Relaxed structures: Sr4Ga12Al15Si

A second Si atom was put on Al sites at different distances from the first, in Si-doped SrGa3Al4. All runs used one cell of 32 atoms, in which the atoms and the lattice relaxed.

Sr4Ga12Al15Si (Imm2), relaxed in r2SCAN:
{"group": "Imm2", "cell": {"a": 9.052, "b": 9.085, "c": 15.694}, "sites": [["Al", "2a", 0, 0, 0.1624], ["Al", "2a", 0, 0, 0.3352], ["Al", "2a", 0, 0, 0.669], ["Al", "2b", 0, 0.5, 0.1627], ["Al", "2b", 0, 0.5, 0.3331], ["Al", "2b", 0, 0.5, 0.6645], ["Al", "2b", 0, 0.5, 0.8377], ["Al", "8e", 0.2447, 0.2461, 0.336], ["Al", "8e", 0.2467, 0.251, 0.6643], ["Ga", "4c", 0.2481, 0, 0.5818], ["Ga", "4c", 0.2484, 0, 0.4217], ["Ga", "4c", 0.2495, 0.5, 0.5784], ["Ga", "4c", 0.2498, 0, 0.9163], ["Ga", "4d", 0, 0.2492, 0.2472], ["Ga", "4d", 0, 0.2512, 0.7551], ["Si", "2a", 0, 0, 0.8355], ["Sr", "4d", 0, 0.2486, 0.9986], ["Sr", "4d", 0, 0.2498, 0.5001]]}

Sr4Ga12Al15Si (Imm2), relaxed in PBEsol:
{"group": "Imm2", "cell": {"a": 9.034, "b": 9.057, "c": 15.574}, "sites": [["Al", "2a", 0, 0, 0.1622], ["Al", "2a", 0, 0, 0.334], ["Al", "2a", 0, 0, 0.6639], ["Al", "2a", 0, 0, 0.8385], ["Al", "2b", 0, 0.5, 0.1618], ["Al", "2b", 0, 0.5, 0.3358], ["Al", "2b", 0, 0.5, 0.6682], ["Al", "8e", 0.245, 0.2538, 0.3366], ["Al", "8e", 0.247, 0.2486, 0.6637], ["Ga", "4c", 0.248, 0.5, 0.5816], ["Ga", "4c", 0.2484, 0.5, 0.422], ["Ga", "4c", 0.2491, 0.5, 0.9163], ["Ga", "4c", 0.2495, 0, 0.5779], ["Ga", "4d", 0, 0.2491, 0.7551], ["Ga", "4d", 0, 0.2506, 0.2472], ["Si", "2b", 0, 0.5, 0.836], ["Sr", "4d", 0, 0.2502, 0.5002], ["Sr", "4d", 0, 0.2514, 0.9987]]}

Sr2Ga6Al7Si (Immm), close pair, relaxed in r2SCAN:
{"group": "Immm", "cell": {"a": 9.096, "b": 9.14, "c": 15.532}, "sites": [["Al", "4i", 0, 0, 0.088], ["Al", "4i", 0, 0, 0.4155], ["Al", "4j", 0, 0.5, 0.4135], ["Al", "16o", 0.2463, 0.2554, 0.4141], ["Ga", "4g", 0, 0.247, 0], ["Ga", "4h", 0, 0.2512, 0.5], ["Ga", "8m", 0.248, 0.5, 0.1638], ["Ga", "8m", 0.2482, 0.5, 0.3267], ["Si", "4j", 0, 0.5, 0.0804], ["Sr", "8l", 0, 0.2514, 0.2482]]}

Sr2Ga6Al7Si (Immm), close pair, relaxed in PBEsol:
{"group": "Immm", "cell": {"a": 9.066, "b": 9.111, "c": 15.429}, "sites": [["Al", "4i", 0, 0, 0.0853], ["Al", "4i", 0, 0, 0.4115], ["Al", "4j", 0, 0.5, 0.087], ["Al", "16o", 0.2469, 0.2553, 0.0866], ["Ga", "4g", 0, 0.251, 0], ["Ga", "4h", 0, 0.2478, 0.5], ["Ga", "8m", 0.2472, 0.5, 0.3359], ["Ga", "8m", 0.2484, 0.5, 0.1738], ["Si", "4j", 0, 0.5, 0.4187], ["Sr", "8l", 0, 0.2512, 0.2515]]}

Sr2Ga6Al7Si (P1), middle pair, relaxed in r2SCAN:
32
Lattice="-0.0002 9.1165 0.0012 -9.1211 0.0002 -0.0012 4.5615 4.5592 7.7608" pbc="T T T"
Sr -0.003 4.546 0.022
Sr -4.573 9.114 0.022
Sr 0.019 9.136 0.048
Ga -2.312 6.806 1.192
Ga -2.286 2.28 1.283
Ga -6.84 6.833 1.283
Ga -6.857 2.264 1.377
Si -0.057 2.372 2.546
Al -0.059 6.806 2.512
Si -6.748 9.061 2.548
Al -2.312 9.058 2.514
Al -4.53 2.351 2.591
Al -6.768 4.589 2.592
Al -2.341 4.583 2.562
Al -4.535 6.777 2.561
Ga 0.007 9.123 3.71
Ga -0.004 4.582 3.84
Ga -4.536 9.113 3.842
Ga -4.55 4.568 3.977
Al 2.259 9.096 5.133
Al -0.022 11.376 5.133
Al -2.245 4.57 5.233
Al 2.255 4.565 5.229
Al -4.549 6.872 5.234
Al -0.009 6.873 5.201
Al -2.242 9.108 5.2
Al -4.555 11.371 5.231
Ga 2.277 6.849 6.514
Ga -2.269 11.393 6.514
Ga 2.255 11.372 6.453
Ga -2.274 6.844 6.568
Sr 0.006 9.122 7.75

Sr2Ga6Al7Si (P1), middle pair, relaxed in PBEsol:
32
Lattice="-0.0023 9.0876 0.0026 -9.0885 0.0023 -0.0026 4.5453 4.5448 7.707" pbc="T T T"
Sr -0.004 4.532 0.023
Sr -4.558 9.086 0.023
Sr 0.016 9.106 0.044
Ga -2.305 6.785 1.177
Ga -2.275 2.275 1.269
Ga -6.816 6.815 1.27
Ga -6.841 2.25 1.365
Si -0.056 2.358 2.521
Al -2.329 4.568 2.535
Al -4.522 6.761 2.535
Al -0.057 6.788 2.483
Si -6.733 9.034 2.522
Al -2.302 9.033 2.484
Al -4.52 2.341 2.559
Al -6.749 4.571 2.559
Ga 0.011 9.1 3.68
Ga -0.003 4.568 3.812
Ga -4.522 9.087 3.813
Ga -4.536 4.554 3.952
Al 2.252 9.065 5.111
Al -0.025 11.342 5.111
Al -2.237 4.561 5.207
Al 2.245 4.553 5.203
Al -4.53 6.853 5.207
Al -0.011 6.855 5.173
Al -2.234 9.079 5.173
Al -4.538 11.335 5.203
Ga 2.245 11.335 6.411
Ga -2.264 6.825 6.535
Ga 2.269 6.828 6.476
Ga -2.262 11.358 6.476
Sr 0.006 9.096 7.698

Sr2Ga6Al7Si (P1), far pair, relaxed in r2SCAN:
32
Lattice="0.0015 9.1191 0.0035 -9.1182 -0.0015 0.0034 4.5568 4.5633 7.7576" pbc="T T T"
Sr -9.109 0.008 0.003
Sr -0.005 4.541 0.038
Sr -4.556 4.561 0.003
Ga -6.819 6.837 1.196
Ga -6.84 2.281 1.285
Ga -2.271 2.293 1.34
Ga -2.292 6.82 1.252
Al 0.015 6.822 2.521
Al -6.793 9.081 2.527
Al -2.336 9.079 2.529
Al -4.568 2.301 2.597
Si 0.011 2.308 2.563
Al -6.784 4.6 2.552
Al -2.337 4.597 2.624
Al -4.566 6.815 2.568
Ga 0.002 9.106 3.764
Ga 0.022 4.584 3.88
Ga -4.568 9.111 3.883
Ga -4.575 4.563 4.002
Al 0.037 11.344 5.14
Si -2.254 4.573 5.198
Al 2.259 4.577 5.24
Al -4.598 6.888 5.24
Al 0.039 6.896 5.212
Al -2.259 9.112 5.168
Al 2.255 9.114 5.197
Al -4.599 11.341 5.239
Ga -2.267 11.41 6.424
Ga -2.28 6.84 6.481
Ga 2.26 11.389 6.512
Ga 2.277 6.862 6.569
Sr -0.02 4.557 7.724

Sr2Ga6Al7Si (P1), far pair, relaxed in PBEsol:
32
Lattice="0.0005 9.0885 0.0042 -9.0896 -0.0005 0.0042 4.5414 4.5481 7.704" pbc="T T T"
Sr -9.082 0.007 0.004
Sr -0.006 4.526 0.037
Ga -6.796 6.813 1.18
Ga -2.285 6.796 1.24
Ga -6.822 2.273 1.269
Ga -2.257 2.286 1.329
Si 0.016 2.301 2.535
Al -6.765 4.581 2.529
Al -4.553 6.791 2.543
Al 0.018 6.798 2.491
Al -6.774 9.052 2.501
Al -2.33 9.05 2.502
Al -4.553 2.296 2.566
Al -2.328 4.579 2.595
Ga -0.001 9.079 3.732
Ga 0.017 4.564 3.853
Ga -4.554 9.082 3.857
Ga -4.557 4.546 3.982
Al -2.253 9.084 5.146
Al 0.032 11.308 5.118
Si -2.245 4.563 5.173
Al 2.25 4.566 5.217
Al -4.584 6.863 5.216
Al 0.034 6.871 5.183
Al 2.245 9.084 5.17
Al -4.586 11.306 5.214
Ga -2.274 6.815 6.443
Ga -2.261 11.379 6.384
Ga 2.266 6.841 6.532
Ga 2.249 11.352 6.473
Sr -0.021 4.541 7.673
Sr -0.001 9.095 7.707
